Crystal record: Ge2Nb4GaSiSb4 (I-42m)

Ge2Nb4GaSiSb4 was modelled from GeNb2SiSb2 (P-4m2) by replacing 50% of the Si by Ga in an ordered pattern.

r2SCAN: meta-GGA DFT (our DFT code), gave the structure
HSE06: hybrid DFT (our DFT code), relaxed for itself
PBEsol: plane-wave DFT (our DFT code), relaxed for itself
PET-OMat-S: machine-learned potential, relaxed for itself

Computing times, on virtual CPUs of a shared AMD EPYC server
Method | k-points | One run
r2SCAN (our DFT code) | 6×6×6 | 92 s on 1 CPU
PBEsol (our DFT code) | 6×6×6 | 70 s on 1 CPU
r2SCAN-L (VASP) | 6×6×6 | not given
revTPSS (VASP) | 6×6×6 | not given
HSE06 (our DFT code) | 6×6×6 | 2.2 min on 8 CPUs
PET-OMat-S | n/a | under 1 s on 1 CPU
One run is the wall time to compute the 12-atom cell from scratch, at fixed geometry with those k-points, plus any analysis of its bands, orbitals and charges, which differs between methods.

HSE06 tends to make a metal's bands too wide and its moments too large, so a GGA is often nearer to measurement. The density of states is a broadened average over interpolated bands, and can be 20% or more from the value at the Fermi level itself.

Tetragonal, I-42m (No. 121), with a = 5.229 Å, c = 16.575 Å
Ga 2a (0, 0, 0)
Si 2b (0, 0, 1/2)
Ge 4c (0, 1/2, 0)
Nb 8i (0.245, 0.245, 0.3774)
Sb 8i (0.246, 0.246, 0.1931)

Formation energy (eV/atom): r2SCAN gives −0.404, HSE06 gives −0.477, PBEsol gives −0.444, PET-OMat-S gives −0.345
Volume per atom (Å³): r2SCAN gives 18.89, HSE06 gives 18.58, PBEsol gives 18.45, PET-OMat-S gives 19.25
Bulk modulus (GPa): PBEsol gives 140, PET-OMat-S gives 118
Density of states within 0.4 eV of E_F (states/eV per atom): r2SCAN gives 0.26, HSE06 gives 0.21, PBEsol gives 0.27
Shear modulus (GPa): PBEsol gives 102, PET-OMat-S gives 72
Debye temperature from elasticity (K): PBEsol gives 437, PET-OMat-S gives 372

It has no band gap in r2SCAN, and the states at the Fermi level are mainly Nb d. It has none in HSE06 either.

At 0 K, r2SCAN finds no imaginary vibration at the zone centre. Its r2SCAN energy of mixing from GeNb2SiSb2 and GeNb2GaSb2 in the P-4m2 structure is −9 meV/atom.